Relaxed structures: MoRu3

A uniaxial stress strained MoRu3 along [010]. Positive strain is tensile. Indices refer to the conventional cell of the ordered crystal (Pmm2). On the hexagonal axes of the simpler crystal in which Mo and Ru aren't told apart, [010] is of the type <0001>. The atoms and the rest of the lattice relaxed, so that the only stress is the imposed one.

MoRu3 (Pmm2), -1% uniaxial strain along [010], relaxed in r2SCAN (VASP):
{"group": "Pmm2", "cell": {"a": 2.757, "b": 4.289, "c": 4.729}, "sites": [["Mo", "1a", 0, 0, 0.0003], ["Ru", "1b", 0, 0.5, 0.3368], ["Ru", "1c", 0.5, 0, 0.4906], ["Ru", "1d", 0.5, 0.5, 0.8322]]}

MoRu3 (Pmm2), -1% uniaxial strain along [010], relaxed in PBEsol (Quantum ESPRESSO):
{"group": "Pmm2", "cell": {"a": 2.735, "b": 4.263, "c": 4.7}, "sites": [["Mo", "1a", 0, 0, 0.0001], ["Ru", "1b", 0, 0.5, 0.3362], ["Ru", "1c", 0.5, 0, 0.4918], ["Ru", "1d", 0.5, 0.5, 0.8318]]}

MoRu3 (Pmm2), +1% uniaxial strain along [010], relaxed in r2SCAN (VASP):
{"group": "Pmm2", "cell": {"a": 2.743, "b": 4.375, "c": 4.705}, "sites": [["Mo", "1a", 0, 0, 0], ["Ru", "1b", 0, 0.5, 0.3373], ["Ru", "1c", 0.5, 0, 0.4907], ["Ru", "1d", 0.5, 0.5, 0.8318]]}

MoRu3 (Pmm2), +1% uniaxial strain along [010], relaxed in PBEsol (Quantum ESPRESSO):
{"group": "Pmm2", "cell": {"a": 2.722, "b": 4.349, "c": 4.677}, "sites": [["Mo", "1a", 0, 0, 0.9999], ["Ru", "1b", 0, 0.5, 0.3367], ["Ru", "1c", 0.5, 0, 0.4918], ["Ru", "1d", 0.5, 0.5, 0.8316]]}

MoRu3 (Pmm2), +2% uniaxial strain along [010], relaxed in r2SCAN (VASP):
{"group": "Pmm2", "cell": {"a": 2.737, "b": 4.419, "c": 4.693}, "sites": [["Mo", "1a", 0, 0, 0.9999], ["Ru", "1b", 0, 0.5, 0.3377], ["Ru", "1c", 0.5, 0, 0.4907], ["Ru", "1d", 0.5, 0.5, 0.8317]]}

MoRu3 (Pmm2), +2% uniaxial strain along [010], relaxed in PBEsol (Quantum ESPRESSO):
{"group": "Pmm2", "cell": {"a": 2.717, "b": 4.392, "c": 4.665}, "sites": [["Mo", "1a", 0, 0, 0.9997], ["Ru", "1b", 0, 0.5, 0.337], ["Ru", "1c", 0.5, 0, 0.4917], ["Ru", "1d", 0.5, 0.5, 0.8315]]}

MoRu3 (Pmm2), +2% uniaxial strain along [010], other dimensions held, relaxed in r2SCAN (VASP):
{"group": "Pmm2", "cell": {"a": 2.749, "b": 4.419, "c": 4.717}, "sites": [["Mo", "1a", 0, 0, 0.0002], ["Ru", "1b", 0, 0.5, 0.3376], ["Ru", "1c", 0.5, 0, 0.4905], ["Ru", "1d", 0.5, 0.5, 0.8316]]}

MoRu3 (Pmm2), +2% uniaxial strain along [010], other dimensions held, relaxed in PBEsol (Quantum ESPRESSO):
{"group": "Pmm2", "cell": {"a": 2.728, "b": 4.392, "c": 4.688}, "sites": [["Mo", "1a", 0, 0, 0], ["Ru", "1b", 0, 0.5, 0.3369], ["Ru", "1c", 0.5, 0, 0.4916], ["Ru", "1d", 0.5, 0.5, 0.8314]]}
